Relaxed structures from a DFT study of Mo on Al's site in AlP (F-43m)

They can include metastable forms and reference structures, such as a clean host or a free molecule. Learned potentials proposed many of the starting structures, and made any amorphous part.

A periodic cell (Al26MoP27, charge +3), relaxed in r2SCAN:
54
Lattice="-8.2175 0 8.2175 0 8.2175 8.2175 -8.2175 8.2175 0" pbc="T T T"
Al -2.792 2.797 0.081
Al -5.429 5.431 0.065
Al -5.474 2.757 2.743
Al -2.789 0.073 2.79
Al -0.074 2.794 2.789
Al -8.157 5.432 2.79
Al -2.751 5.474 2.75
Al -5.428 8.147 2.788
P -4.108 4.109 4.111
P -6.853 6.854 4.125
P -9.578 9.582 4.13
Al -5.425 0.073 5.427
Al -8.141 2.794 5.429
Al -0.063 5.431 5.427
Al -2.792 8.141 5.426
Al -2.74 2.753 5.474
Al -10.939 5.494 5.496
Al -5.469 5.474 5.466
Al -8.212 8.216 5.505
Al -5.493 10.947 5.493
P -6.849 9.591 6.848
P -6.852 4.132 6.854
P -9.585 6.857 6.851
P -4.129 6.854 6.854
P -12.304 9.584 6.854
P -9.577 12.315 6.857
Al -5.426 2.793 8.142
Al -2.79 5.43 8.152
Al -8.216 5.508 8.216
Al -10.931 8.217 8.222
Al -5.505 8.217 8.214
Al -8.217 10.931 8.218
Mo -8.205 16.382 8.228
P -15.119 9.569 9.528
P -9.579 4.136 9.581
P -12.308 6.854 9.582
P -6.851 6.856 9.585
P -9.586 9.591 9.586
P -4.131 9.583 9.581
P -12.33 12.325 9.606
P -6.858 12.315 9.579
P -9.6 15.084 9.587
Al -5.494 5.494 10.94
Al -8.219 8.219 10.931
Al -10.942 10.945 10.942
P -9.581 6.854 12.306
P -12.326 9.618 12.328
P -6.853 9.585 12.307
P -15.046 12.326 12.321
P -9.608 12.323 12.332
P -12.325 15.049 12.326
P -12.321 12.325 15.046
P -9.519 9.545 15.143
P -15.06 15.083 15.056

A periodic cell (Al26MoP27, charge -1), relaxed in r2SCAN:
54
Lattice="-8.2175 0 8.2175 0 8.2175 8.2175 -8.2175 8.2175 0" pbc="T T T"
P -4.103 4.112 4.108
P -6.846 6.847 4.105
P -9.587 9.592 4.103
Al -5.478 5.479 5.481
Al -8.217 8.217 5.468
Al -10.959 10.943 5.478
Al -8.209 13.693 5.495
P -6.847 4.112 6.846
P -9.584 6.849 6.847
P -4.101 6.847 6.845
P -6.843 9.588 6.846
P -9.591 12.314 6.843
P -12.33 9.588 6.85
Mo -8.22 0.01 8.215
Al -8.218 5.469 8.221
Al -10.963 8.213 8.218
Al -5.464 8.216 8.217
Al -13.692 10.954 8.226
Al -8.218 10.954 8.219
Al -10.94 13.692 8.226
Al -5.491 13.695 8.212
P -9.591 4.108 9.591
P -12.33 6.85 9.591
P -6.846 6.853 9.585
P -15.061 9.595 9.592
P -9.59 9.585 9.593
P -4.103 9.592 9.589
P -12.324 12.336 9.586
P -6.841 12.313 9.592
P -9.567 15.071 9.57
Al -8.224 13.692 10.943
Al -10.945 16.417 10.949
Al -10.95 5.484 10.955
Al -13.697 8.231 10.957
Al -8.217 8.212 10.969
Al -5.474 10.943 10.964
Al -16.422 10.955 10.962
Al -10.959 10.966 10.957
Al -13.692 13.696 10.961
P -9.591 6.85 12.337
P -12.327 9.6 12.322
P -6.848 9.588 12.333
P -15.064 12.337 12.332
P -9.589 12.339 12.322
P -12.326 15.073 12.326
Al -10.96 8.234 13.696
Al -13.693 10.963 13.693
Al -8.227 10.959 13.69
Al -10.961 13.696 13.693
Al -13.702 16.417 13.708
P -9.596 9.604 15.054
P -12.333 12.337 15.066
P -15.083 15.072 15.085
Al -10.962 10.957 16.425

A periodic cell (Al26MoP27, charge -1, atomic moments summing to 1.4 μB), relaxed in r2SCAN:
54
Lattice="-8.2175 0 8.2175 0 8.2175 8.2175 -8.2175 8.2175 0" pbc="T T T"
Al -5.452 8.203 2.771
Al -8.202 10.949 2.758
P -4.109 4.108 4.11
P -6.841 6.834 4.117
P -9.585 9.584 4.111
Al -2.763 8.202 5.449
Al -10.958 5.483 5.478
Al -5.487 5.458 5.495
Al -8.207 8.213 5.475
Al -10.959 10.944 5.477
Al -8.209 13.709 5.501
P -4.109 6.835 6.844
P -12.329 9.584 6.847
P -9.59 12.321 6.841
P -6.858 4.083 6.855
P -9.585 6.856 6.852
P -6.843 9.592 6.851
Mo -8.229 0.146 8.206
Al -8.218 5.468 8.217
Al -10.966 8.213 8.226
Al -5.468 8.211 8.213
Al -13.681 10.948 8.235
Al -8.213 10.966 8.221
Al -2.761 10.955 8.201
Al -10.928 13.707 8.226
Al -5.502 13.707 8.212
P -9.536 15.088 9.543
P -9.579 4.084 9.579
P -12.325 6.835 9.595
P -6.85 6.851 9.585
P -9.587 9.592 9.587
P -4.104 9.583 9.589
P -12.317 12.341 9.592
P -6.84 12.324 9.599
P -14.991 9.582 9.669
Al -10.945 5.458 10.945
Al -8.224 13.711 10.937
Al -10.932 16.406 10.94
Al -8.223 8.213 10.963
Al -5.474 10.941 10.961
Al -10.958 10.959 10.964
Al -13.691 13.699 10.96
P -9.591 6.834 12.32
P -12.325 9.596 12.327
P -6.848 9.583 12.328
P -15.059 12.344 12.334
P -9.594 12.349 12.317
P -12.325 15.076 12.327
Al -13.689 10.96 13.693
Al -8.233 10.955 13.67
Al -13.717 16.405 13.716
P -9.679 9.613 14.967
P -12.335 12.347 15.061
P -15.111 15.087 15.116

A periodic cell (Al26MoP27, charge -3), relaxed in r2SCAN:
54
Lattice="-8.2175 0 8.2175 0 8.2175 8.2175 -8.2175 8.2175 0" pbc="T T T"
Al -8.229 5.509 2.724
Al -5.504 8.216 2.739
P -4.105 4.104 4.11
P -6.839 6.836 4.125
P -9.579 9.589 4.115
Al -10.957 5.475 5.484
Al -5.485 5.465 5.505
Al -8.202 8.215 5.48
Al -2.73 8.194 5.467
Al -10.956 10.936 5.491
P -6.843 4.08 6.848
P -4.097 6.836 6.848
P -6.835 9.603 6.846
P -9.588 12.333 6.839
P -9.579 6.852 6.866
P -12.341 9.584 6.858
Mo -8.274 0.106 8.167
Al -8.209 5.445 8.224
Al -10.967 8.216 8.234
Al -5.463 8.214 8.209
Al -8.211 10.975 8.223
Al -13.714 10.929 8.277
Al -10.903 13.729 8.25
P -9.586 4.08 9.593
P -12.339 6.844 9.592
P -6.844 6.852 9.579
P -15.055 9.532 9.615
P -9.59 9.602 9.596
P -4.087 9.584 9.582
P -12.317 12.342 9.582
P -6.838 12.333 9.605
P -9.506 15.093 9.554
Al -10.946 5.469 10.935
Al -10.91 16.392 10.936
Al -8.22 8.214 10.961
Al -16.383 10.928 10.953
Al -5.473 10.931 10.953
Al -10.963 10.972 10.979
Al -13.687 13.689 10.958
P -9.589 6.833 12.312
P -12.33 9.581 12.32
P -6.847 9.587 12.329
P -15.063 12.344 12.322
P -9.587 12.355 12.329
P -12.324 15.081 12.328
Al -13.682 10.971 13.681
Al -8.24 10.952 13.684
Al -16.404 13.725 13.72
Al -13.734 16.39 13.73
P -9.668 9.616 14.962
P -12.338 12.354 15.069
P -15.134 15.098 15.12
Al -10.957 10.956 16.397
Al -13.744 13.733 16.416

A periodic cell (Al26MoP27, charge -3, atomic moments summing to 0.8 μB), relaxed in r2SCAN:
54
Lattice="-8.2175 0 8.2175 0 8.2175 8.2175 -8.2175 8.2175 0" pbc="T T T"
Al -5.503 8.234 2.732
P -4.107 4.104 4.113
P -6.842 6.839 4.115
P -9.584 9.594 4.103
Al -5.466 5.48 5.497
Al -8.212 8.216 5.471
Al -10.961 10.932 5.487
Al -8.204 13.701 5.501
P -6.84 4.106 6.842
P -9.584 6.852 6.848
P -6.831 9.593 6.849
P -9.593 12.317 6.84
P -4.082 6.85 6.851
P -12.352 9.588 6.852
Mo -8.247 0.071 8.194
Al -8.217 5.461 8.22
Al -10.977 8.211 8.221
Al -5.445 8.215 8.221
Al -8.219 10.96 8.221
Al -10.911 13.707 8.25
Al -5.514 13.708 8.195
Al -13.712 10.942 8.26
P -9.588 4.111 9.595
P -12.345 6.849 9.592
P -6.843 6.854 9.586
P -15.063 9.586 9.616
P -9.599 9.593 9.591
P -4.078 9.595 9.589
P -12.325 12.341 9.584
P -6.837 12.316 9.597
P -9.51 15.068 9.557
Al -10.957 5.478 10.945
Al -8.232 13.699 10.939
Al -10.908 16.388 10.928
Al -8.223 8.214 10.966
Al -16.405 10.945 10.951
Al -5.467 10.93 10.955
Al -10.972 10.964 10.969
Al -13.682 13.689 10.964
P -9.589 6.841 12.322
P -12.336 9.588 12.323
P -6.85 9.591 12.337
P -15.064 12.341 12.329
P -9.59 12.34 12.317
P -12.323 15.085 12.328
Al -10.94 8.23 13.692
Al -13.678 10.969 13.686
Al -8.246 10.958 13.694
Al -10.96 13.686 13.69
Al -13.737 16.385 13.73
P -9.631 9.628 15.002
P -12.328 12.346 15.069
P -15.131 15.064 15.108
Al -10.94 10.959 16.405

A periodic cell (Al26MoP27, charge -2, atomic moments summing to 0.4 μB), relaxed in r2SCAN:
54
Lattice="-8.2175 0 8.2175 0 8.2175 8.2175 -8.2175 8.2175 0" pbc="T T T"
Al -5.483 8.217 2.737
P -4.101 4.103 4.107
P -6.838 6.838 4.112
P -9.581 9.583 4.102
Al -5.478 5.468 5.49
Al -8.206 8.212 5.469
Al -10.953 10.935 5.479
P -6.843 4.088 6.845
P -4.097 6.839 6.843
P -12.333 9.581 6.847
P -6.836 9.593 6.843
P -9.588 12.321 6.837
P -9.581 6.848 6.852
Mo -8.241 0.09 8.192
Al -8.211 5.455 8.217
Al -10.964 8.212 8.224
Al -5.459 8.211 8.21
Al -13.693 10.936 8.25
Al -8.21 10.967 8.218
Al -10.916 13.714 8.239
P -9.519 15.085 9.546
P -9.582 4.086 9.585
P -12.327 6.84 9.589
P -6.842 6.847 9.582
P -15.035 9.565 9.617
P -9.587 9.595 9.591
P -4.091 9.582 9.584
P -12.313 12.338 9.58
P -6.834 12.321 9.597
Al -10.943 5.468 10.942
Al -8.228 13.713 10.934
Al -10.919 16.39 10.931
Al -8.216 8.212 10.963
Al -16.397 10.936 10.96
Al -5.468 10.934 10.954
Al -10.962 10.965 10.969
Al -13.681 13.69 10.959
P -9.582 6.835 12.321
P -12.325 9.583 12.32
P -6.84 9.582 12.328
P -15.058 12.339 12.327
P -9.585 12.346 12.317
P -12.322 15.077 12.324
Al -10.951 8.213 13.684
Al -8.235 10.95 13.677
Al -13.678 10.963 13.684
Al -16.405 13.71 13.72
Al -10.957 13.693 13.689
Al -13.721 16.39 13.723
P -9.642 9.61 14.991
P -12.33 12.346 15.063
P -15.113 15.087 15.117
Al -10.962 10.95 16.403
Al -13.724 13.715 16.416

A periodic cell (Al26MoP27, charge -2, atomic moments summing to 2.1 μB), relaxed in r2SCAN:
54
Lattice="-8.2175 0 8.2175 0 8.2175 8.2175 -8.2175 8.2175 0" pbc="T T T"
P -4.107 4.106 4.109
P -6.851 6.835 4.095
P -9.583 9.59 4.088
Al -8.235 2.756 5.482
Al -5.475 5.486 5.483
Al -8.213 8.216 5.46
Al -10.967 10.919 5.472
Al -8.207 13.678 5.512
P -6.848 4.129 6.846
P -9.592 6.862 6.843
P -6.833 9.584 6.84
P -9.597 12.289 6.839
P -4.085 6.84 6.85
P -12.355 9.587 6.852
Mo -8.219 0.111 8.216
Al -10.944 2.753 8.199
Al -5.49 2.751 8.236
Al -8.217 5.488 8.218
Al -10.98 8.214 8.22
Al -5.451 8.216 8.217
Al -8.216 10.942 8.219
Al -10.918 13.68 8.23
Al -5.516 13.681 8.205
P -9.526 15.025 9.534
P -9.587 4.129 9.59
P -12.349 6.841 9.585
P -6.841 6.864 9.591
P -9.599 9.584 9.597
P -4.08 9.59 9.586
P -12.326 12.341 9.59
P -6.839 12.291 9.597
P -15.006 9.653 9.659
Al -8.228 13.679 10.924
Al -10.905 16.382 10.913
Al -8.201 2.753 10.953
Al -10.958 5.488 10.953
Al -13.708 8.23 10.954
Al -8.22 8.216 10.977
Al -5.467 10.921 10.965
Al -10.968 10.964 10.972
Al -13.687 13.696 10.963
P -9.583 6.836 12.342
P -12.325 9.578 12.327
P -6.851 9.591 12.347
P -15.059 12.345 12.326
P -9.592 12.346 12.324
P -12.326 15.088 12.327
Al -10.939 8.231 13.703
Al -13.681 10.964 13.683
Al -10.964 13.693 13.691
Al -13.747 16.381 13.741
P -9.648 9.661 14.994
P -12.328 12.342 15.064
P -15.127 15.023 15.119

A periodic cell (Al26MoP27, atomic moments summing to 0.8 μB), relaxed in r2SCAN:
54
Lattice="-8.2175 0 8.2175 0 8.2175 8.2175 -8.2175 8.2175 0" pbc="T T T"
Al -2.742 2.749 0.011
Al -5.461 5.457 0.007
Al -2.744 0.016 2.746
Al -5.481 2.743 2.744
Al -0.014 2.751 2.747
Al -8.207 5.473 2.74
P -4.111 4.12 4.106
P -6.85 6.859 4.104
P -9.586 9.597 4.111
Al -5.476 0.013 5.466
Al -2.745 2.741 5.473
Al -8.211 2.754 5.463
Al -10.955 5.488 5.476
Al -5.485 5.484 5.473
Al -0.018 5.475 5.475
Al -8.216 8.224 5.476
Al -2.752 8.221 5.467
P -6.855 4.125 6.842
P -9.589 6.861 6.845
P -4.118 6.855 6.84
P -12.328 9.597 6.843
P -6.846 9.595 6.846
P -9.591 12.322 6.843
Al -5.479 2.752 8.203
Al -8.22 5.488 8.216
Al -2.755 5.464 8.201
Al -10.963 8.222 8.214
Al -5.477 8.223 8.218
Al -8.219 10.957 8.215
Mo -8.216 16.423 8.215
P -9.588 4.126 9.589
P -12.328 6.856 9.588
P -6.851 6.859 9.584
P -15.064 9.599 9.594
P -9.594 9.594 9.582
P -4.115 9.6 9.59
P -12.338 12.334 9.585
P -6.848 12.324 9.585
P -9.606 15.059 9.58
Al -10.962 10.962 10.947
Al -10.959 5.487 10.956
Al -5.486 5.485 10.953
Al -13.685 8.224 10.969
Al -8.223 8.223 10.953
P -9.591 6.859 12.324
P -12.326 9.607 12.326
P -6.855 9.595 12.321
P -15.067 12.337 12.328
P -9.598 12.336 12.317
P -12.329 15.071 12.321
Al -13.697 10.963 13.696
P -9.593 9.601 15.054
P -12.315 12.327 15.056
P -15.048 15.053 15.068

A periodic cell (Al26MoP27, atomic moments summing to 2.2 μB), relaxed in r2SCAN:
54
Lattice="-8.2175 0 8.2175 0 8.2175 8.2175 -8.2175 8.2175 0" pbc="T T T"
Al -5.478 2.747 2.737
Al -2.747 0.021 2.751
Al -8.203 5.482 2.76
Al -5.442 8.193 2.778
Al -8.213 10.948 2.756
P -4.108 4.114 4.11
P -6.838 6.845 4.129
P -9.585 9.59 4.125
Al -2.773 8.199 5.44
Al -5.471 0.021 5.468
Al -2.736 2.749 5.483
Al -10.95 5.478 5.486
Al -5.488 5.457 5.493
Al -8.21 8.215 5.488
Al -5.474 10.954 5.48
P -4.122 6.848 6.839
P -12.313 9.589 6.849
P -9.586 12.344 6.847
P -6.858 4.083 6.855
P -9.583 6.851 6.854
P -6.851 9.601 6.853
Mo -8.226 0.057 8.211
Al -13.679 5.484 8.234
Al -8.217 5.468 8.217
Al -2.751 5.487 8.207
Al -10.95 8.216 8.226
Al -5.484 8.217 8.211
Al -13.683 10.947 8.22
Al -8.215 10.974 8.22
Al -2.757 10.953 8.21
P -9.578 4.083 9.578
P -12.309 6.846 9.598
P -6.851 6.85 9.581
P -9.582 9.601 9.583
P -4.119 9.59 9.585
P -12.325 12.329 9.592
P -6.845 12.343 9.592
P -9.59 15.059 9.607
P -14.997 9.569 9.659
Al -10.943 5.456 10.946
Al -8.222 8.216 10.948
Al -5.483 5.478 10.951
Al -10.956 10.954 10.96
P -9.594 6.847 12.309
P -12.327 9.601 12.325
P -6.849 9.592 12.311
P -15.058 12.329 12.328
P -9.595 12.334 12.325
P -12.326 15.062 12.327
Al -8.226 5.486 13.681
Al -8.225 10.953 13.674
P -9.667 9.595 14.98
P -12.328 12.334 15.061
P -15.05 15.061 15.061

A periodic cell (Al26MoP27, charge +2, atomic moments summing to 0.9 μB), relaxed in r2SCAN:
54
Lattice="-8.2175 0 8.2175 0 8.2175 8.2175 -8.2175 8.2175 0" pbc="T T T"
Al -2.763 2.767 0.069
Al -5.425 5.434 0.055
Al -5.479 2.747 2.75
Al -2.776 0.054 2.78
Al -0.05 2.773 2.782
Al -8.175 5.446 2.777
Al -2.742 5.481 2.755
Al -5.452 8.175 2.773
P -4.107 4.112 4.109
P -6.859 6.862 4.119
P -9.581 9.584 4.125
Al -5.443 0.054 5.44
Al -8.165 2.77 5.437
Al -0.042 5.447 5.441
Al -2.766 8.172 5.444
Al -2.738 2.745 5.47
Al -10.944 5.484 5.497
Al -5.475 5.48 5.461
Al -8.217 8.221 5.503
Al -5.481 10.951 5.498
P -6.856 4.132 6.839
P -4.126 6.856 6.841
P -12.307 9.586 6.845
P -9.582 12.319 6.849
P -9.586 6.853 6.853
P -6.847 9.593 6.853
Al -5.452 2.772 8.149
Al -2.79 5.436 8.161
Al -8.218 5.493 8.219
Al -10.941 8.217 8.219
Al -5.492 8.219 8.216
Al -8.217 10.945 8.218
Mo -8.21 16.385 8.224
P -15.096 9.611 9.535
P -9.581 4.131 9.596
P -12.31 6.857 9.593
P -6.848 6.854 9.58
P -9.588 9.593 9.582
P -4.128 9.587 9.592
P -12.342 12.32 9.59
P -6.852 12.319 9.586
P -9.624 15.053 9.576
Al -5.491 5.487 10.94
Al -8.217 8.219 10.931
Al -10.951 10.953 10.937
P -9.576 6.862 12.315
P -12.324 9.615 12.326
P -6.854 9.583 12.309
P -15.044 12.325 12.328
P -9.607 12.323 12.327
P -12.326 15.048 12.328
P -9.548 9.597 15.129
P -12.309 12.316 15.064
P -15.031 15.049 15.076

A periodic cell (Al63MoP64, charge +1, atomic moments summing to 1.6 μB), relaxed in r2SCAN:
128
Lattice="-10.9567 0 10.9567 0 10.9567 10.9567 -10.9567 10.9567 0" pbc="T T T"
Al -2.757 2.756 0.029
Al -5.478 5.475 0.012
Al -8.193 8.192 0.027
Al -5.484 2.743 2.746
Al -8.212 5.473 2.745
Al -2.744 5.484 2.745
Al -5.472 8.211 2.744
Al -2.762 0.027 2.761
Al -0.028 2.757 2.757
Al -10.932 8.192 2.764
Al -8.197 10.932 2.76
P -4.11 4.11 4.109
P -6.848 6.849 4.11
P -9.588 9.588 4.117
P -12.325 12.324 4.119
Al -5.478 0.009 5.478
Al -8.212 2.743 5.473
Al -2.745 2.743 5.483
Al -10.946 5.475 5.479
Al -5.479 5.479 5.478
Al -0.011 5.475 5.478
Al -13.694 8.215 5.486
Al -8.213 8.212 5.484
Al -2.744 8.212 5.472
Al -5.478 10.945 5.479
Al -10.956 10.955 5.494
Al -8.219 13.692 5.481
P -6.848 4.11 6.847
P -4.11 6.849 6.847
P -15.064 12.326 6.849
P -12.329 15.062 6.85
P -9.588 6.851 6.851
P -12.328 9.586 6.85
P -6.852 9.587 6.851
P -9.586 12.328 6.851
Al -8.195 0.026 8.195
Al -5.473 2.743 8.211
Al -10.929 2.756 8.2
Al -13.692 5.478 8.222
Al -8.213 5.484 8.212
Al -2.745 5.473 8.211
Al -16.427 8.215 8.219
Al -10.956 8.22 8.221
Al -5.485 8.212 8.213
Al -0.026 8.192 8.193
Al -2.759 10.932 8.198
Al -13.694 10.958 8.219
Al -8.221 10.955 8.22
Al -10.959 13.693 8.219
Al -5.481 13.691 8.22
Al -8.217 16.425 8.218
P -9.588 4.119 9.587
P -12.327 6.85 9.586
P -6.851 6.851 9.588
P -15.063 9.586 9.586
P -9.589 9.589 9.588
P -4.119 9.588 9.587
P -17.794 12.324 9.588
P -12.326 12.326 9.587
P -6.851 12.328 9.586
P -15.063 15.062 9.584
P -9.586 15.062 9.585
P -12.325 17.794 9.588
Al -8.199 2.757 10.927
Al -5.479 5.475 10.944
Al -2.764 8.193 10.929
Al -10.957 5.492 10.957
Al -13.693 8.22 10.958
Al -8.221 8.22 10.955
Al -16.42 10.955 10.957
Al -10.957 10.957 10.956
Al -5.494 10.955 10.956
Al -13.694 13.693 10.954
Al -8.22 13.692 10.959
Al -10.957 16.418 10.957
Mo -10.956 21.9 10.958
P -12.326 4.119 12.326
P -15.062 6.851 12.326
P -9.587 6.851 12.327
P -17.796 9.588 12.326
P -12.325 9.589 12.325
P -6.851 9.586 12.328
P -20.543 12.329 12.326
P -15.062 12.328 12.327
P -9.588 12.326 12.326
P -4.12 12.324 12.325
P -17.804 15.064 12.327
P -12.328 15.062 12.328
P -6.851 15.062 12.329
P -15.068 17.8 12.331
P -9.589 17.794 12.325
P -12.337 20.535 12.335
Al -8.221 5.479 13.692
Al -10.958 8.22 13.693
Al -5.487 8.215 13.694
Al -13.693 10.955 13.693
Al -8.22 10.957 13.694
Al -16.431 13.691 13.694
Al -10.955 13.693 13.694
Al -13.696 16.425 13.696
P -12.325 6.851 15.063
P -15.062 9.587 15.062
P -9.586 9.586 15.063
P -17.803 12.327 15.067
P -12.328 12.328 15.063
P -6.85 12.325 15.064
P -20.543 15.065 15.065
P -15.067 15.062 15.068
P -9.585 15.062 15.063
P -17.806 17.8 15.064
P -12.331 17.8 15.069
P -15.068 20.537 15.068
Al -8.219 8.216 16.427
Al -10.957 10.955 16.42
Al -13.694 13.691 16.433
Al -16.435 16.433 16.435
P -12.326 9.588 17.796
P -15.067 12.327 17.804
P -9.588 12.325 17.794
P -17.802 15.062 17.803
P -12.327 15.064 17.805
P -20.539 17.8 17.802
P -15.064 17.799 17.806
P -17.802 20.537 17.803
P -12.326 12.327 20.546
P -15.066 15.064 20.544
P -17.802 17.8 20.54
P -20.535 20.535 20.535

A periodic cell (Al63MoP64, charge -1), relaxed in r2SCAN:
128
Lattice="-10.9567 0 10.9567 0 10.9567 10.9567 -10.9567 10.9567 0" pbc="T T T"
Al -10.946 13.688 2.741
P -4.106 4.107 4.109
P -6.847 6.847 4.11
P -9.588 9.584 4.106
P -12.33 12.325 4.107
Al -5.477 5.474 5.48
Al -8.222 8.221 5.475
Al -10.957 10.955 5.466
Al -13.691 13.687 5.475
P -9.586 6.846 6.847
P -4.108 6.847 6.849
P -12.325 9.588 6.845
P -6.845 9.587 6.846
P -15.067 12.326 6.847
P -9.587 12.324 6.845
P -12.326 15.065 6.846
P -6.848 4.107 6.85
Al -8.223 5.472 8.224
Al -10.958 8.214 8.215
Al -5.473 8.221 8.224
Al -13.699 10.953 8.215
Al -8.214 10.957 8.216
Al -16.44 13.687 8.223
Al -10.955 13.695 8.215
Al -13.692 16.432 8.222
Al -10.943 19.175 8.232
P -9.586 4.105 9.588
P -12.325 6.846 9.59
P -6.846 6.846 9.586
P -15.068 9.587 9.588
P -9.585 9.585 9.587
P -4.104 9.583 9.589
P -17.807 12.325 9.585
P -12.327 12.325 9.587
P -6.844 12.324 9.589
P -15.069 15.064 9.588
P -9.588 15.066 9.589
P -12.329 17.8 9.585
Al -2.74 13.69 10.949
Al -8.229 19.176 10.945
Mo -10.959 0.024 10.955
Al -10.956 5.465 10.959
Al -13.699 8.214 10.957
Al -8.213 8.214 10.96
Al -16.447 10.954 10.957
Al -10.956 10.954 10.957
Al -5.464 10.954 10.958
Al -19.173 13.688 10.968
Al -13.699 13.694 10.959
Al -8.214 13.695 10.957
Al -16.433 16.437 10.963
Al -10.957 16.442 10.958
Al -13.681 19.175 10.971
P -12.327 4.104 12.329
P -15.067 6.846 12.329
P -9.588 6.846 12.326
P -17.809 9.584 12.327
P -12.326 9.586 12.329
P -6.843 9.588 12.326
P -20.542 12.325 12.33
P -15.069 12.323 12.327
P -9.585 12.325 12.329
P -4.105 12.325 12.331
P -17.8 15.073 12.326
P -12.325 15.065 12.326
P -6.844 15.064 12.328
P -15.067 17.803 12.327
P -9.584 17.8 12.329
P -12.305 20.553 12.309
Al -13.69 5.473 13.692
Al -16.44 8.222 13.692
Al -10.954 8.214 13.701
Al -19.177 10.964 13.694
Al -13.698 10.956 13.7
Al -8.213 10.953 13.701
Al -16.439 13.698 13.697
Al -10.958 13.695 13.7
Al -5.473 13.688 13.694
Al -19.172 16.434 13.699
Al -13.696 16.438 13.697
Al -8.22 16.433 13.694
Al -16.431 19.172 13.699
Al -10.969 19.175 13.685
Al -13.684 21.894 13.687
P -12.328 6.846 15.069
P -15.068 9.587 15.07
P -9.587 9.587 15.07
P -17.803 12.328 15.067
P -12.325 12.324 15.071
P -6.846 12.327 15.069
P -20.545 15.073 15.071
P -15.065 15.066 15.066
P -9.587 15.064 15.07
P -17.804 17.805 15.066
P -12.327 17.804 15.068
P -15.069 20.545 15.069
Al -13.69 8.221 16.442
Al -16.436 10.965 16.436
Al -10.956 10.954 16.45
Al -19.174 13.698 16.432
Al -13.696 13.698 16.44
Al -8.221 13.688 16.442
Al -21.907 16.437 16.438
Al -16.435 16.435 16.436
Al -10.962 16.437 16.433
Al -19.171 19.172 16.44
Al -13.698 19.173 16.431
Al -16.435 21.906 16.436
P -12.325 9.584 17.811
P -15.068 12.328 17.803
P -9.584 12.325 17.809
P -17.805 15.065 17.806
P -12.325 15.073 17.801
P -20.542 17.804 17.804
P -15.066 17.806 17.805
P -17.801 20.545 17.802
Al -13.694 10.964 19.178
Al -16.431 13.697 19.175
Al -10.965 13.691 19.173
Al -19.173 16.438 19.175
Al -13.698 16.434 19.173
Al -16.439 19.172 19.173
Al -19.183 21.894 19.186
P -12.332 12.331 20.538
P -15.07 15.073 20.546
P -17.803 17.804 20.543
P -20.562 20.554 20.564
Al -16.438 16.437 21.909

A periodic cell (Al63MoP64, atomic moments summing to 2.2 μB), relaxed in r2SCAN:
128
Lattice="-10.9567 0 10.9567 0 10.9567 10.9567 -10.9567 10.9567 0" pbc="T T T"
Al -2.744 0.006 2.744
Al -8.22 5.484 2.737
Al -2.736 5.461 2.737
Al -10.943 8.231 2.75
Al -5.468 8.207 2.74
Al -10.945 13.687 2.749
Al -8.173 10.932 2.786
P -4.11 4.1 4.111
P -6.846 6.847 4.111
P -9.58 9.586 4.13
P -12.323 12.324 4.111
Al -5.478 0.006 5.479
Al -5.477 5.474 5.479
Al -13.69 8.217 5.481
Al -8.216 8.207 5.491
Al -2.738 8.208 5.468
Al -5.48 10.948 5.477
Al -10.954 10.957 5.488
Al -13.69 13.695 5.482
Al -10.954 16.435 5.479
P -6.846 4.1 6.846
P -4.109 6.848 6.847
P -6.848 9.583 6.849
P -9.589 6.838 6.855
P -12.325 9.588 6.853
P -15.064 12.33 6.851
P -9.585 12.332 6.852
P -12.326 15.071 6.851
Al -8.215 0.006 8.211
Al -8.22 5.462 8.22
Al -2.735 5.486 8.222
Al -16.435 8.217 8.224
Al -10.957 8.211 8.22
Al -5.486 8.209 8.218
Al -2.785 10.939 8.168
Al -13.694 10.959 8.221
Al -8.216 10.955 8.217
Al -16.433 13.695 8.223
Al -10.956 13.7 8.22
P -9.589 4.085 9.586
P -12.325 6.838 9.589
P -6.854 6.838 9.588
P -15.062 9.588 9.589
P -9.588 9.586 9.586
P -4.123 9.589 9.579
P -17.805 12.325 9.591
P -12.324 12.33 9.589
P -6.851 12.333 9.584
P -15.063 15.071 9.587
P -9.589 15.074 9.588
P -12.325 17.82 9.589
Mo -10.971 0.078 10.943
Al -2.741 8.238 10.948
Al -2.756 13.695 10.942
Al -10.958 5.458 10.955
Al -19.168 8.233 10.97
Al -13.693 8.211 10.956
Al -8.221 8.212 10.955
Al -16.428 10.957 10.96
Al -10.957 10.955 10.957
Al -5.486 10.958 10.952
Al -19.169 13.686 10.969
Al -13.694 13.7 10.958
Al -8.219 13.701 10.955
Al -16.435 16.435 10.959
Al -10.956 16.445 10.957
Al -5.48 16.437 10.955
P -12.326 4.085 12.325
P -15.059 6.838 12.326
P -9.591 6.838 12.321
P -17.786 9.587 12.334
P -12.328 9.586 12.325
P -6.853 9.589 12.322
P -15.063 12.331 12.327
P -9.59 12.332 12.323
P -4.11 12.325 12.321
P -17.801 15.065 12.332
P -12.325 15.075 12.324
P -6.85 15.071 12.325
P -15.061 17.812 12.32
P -9.587 17.816 12.327
P -12.31 20.555 12.329
P -20.476 12.293 12.399
Al -8.217 5.478 13.697
Al -10.957 8.211 13.691
Al -5.481 8.218 13.689
Al -13.697 10.955 13.696
Al -8.22 10.96 13.692
Al -16.433 13.692 13.705
Al -10.958 13.701 13.693
Al -5.481 13.695 13.69
Al -13.692 16.443 13.694
P -12.325 6.838 15.059
P -15.065 9.583 15.065
P -9.59 9.589 15.058
P -17.784 12.326 15.087
P -12.33 12.333 15.061
P -6.849 12.33 15.063
P -20.538 15.066 15.07
P -15.063 15.075 15.06
P -9.588 15.071 15.063
P -17.804 17.808 15.065
P -12.321 17.811 15.063
P -15.068 20.54 15.068
Al -8.224 8.218 16.431
Al -10.961 10.958 16.424
Al -19.165 13.692 16.438
Al -13.706 13.694 16.432
Al -8.223 13.695 16.432
Al -16.436 16.434 16.434
Al -10.96 16.436 16.433
P -12.333 9.589 17.787
P -15.091 12.327 17.778
P -9.592 12.325 17.801
P -17.809 15.075 17.808
P -12.335 15.072 17.793
P -20.549 17.812 17.808
P -15.07 17.81 17.802
P -17.804 20.54 17.802
Al -10.966 8.237 19.169
Al -16.437 13.694 19.164
Al -10.97 13.696 19.154
Al -19.176 16.443 19.178
Al -13.7 16.436 19.17
P -12.412 12.328 20.453
P -15.076 15.072 20.536
P -17.808 17.811 20.551
P -20.546 20.556 20.555
